Relaxed structures: Li2Te

A uniaxial stress strained Li2Te along [001]. Positive strain is tensile. The atoms and the rest of the lattice relaxed, so that the only stress is the imposed one.

Li2Te (Fm-3m), -1.5% uniaxial strain along [001], relaxed in PBEsol (Quantum ESPRESSO):
{"group": "I4/mmm", "cell": {"a": 4.577, "c": 6.351}, "sites": [["Li", "4d", 0, 0.5, 0.25], ["Te", "2a", 0, 0, 0]]}

Li2Te (Fm-3m), -3% uniaxial strain along [001], relaxed in PBEsol (Quantum ESPRESSO):
{"group": "I4/mmm", "cell": {"a": 4.596, "c": 6.254}, "sites": [["Li", "4d", 0, 0.5, 0.25], ["Te", "2a", 0, 0, 0]]}

Li2Te (Fm-3m), -4.5% uniaxial strain along [001], relaxed in PBEsol (Quantum ESPRESSO):
{"group": "I4/mmm", "cell": {"a": 4.615, "c": 6.158}, "sites": [["Li", "4d", 0, 0.5, 0.25], ["Te", "2a", 0, 0, 0]]}

Li2Te (Fm-3m), -4.5% uniaxial strain along [001], other dimensions held, relaxed in PBEsol (Quantum ESPRESSO):
{"group": "I4/mmm", "cell": {"a": 4.559, "c": 6.158}, "sites": [["Li", "4d", 0, 0.5, 0.25], ["Te", "2a", 0, 0, 0]]}
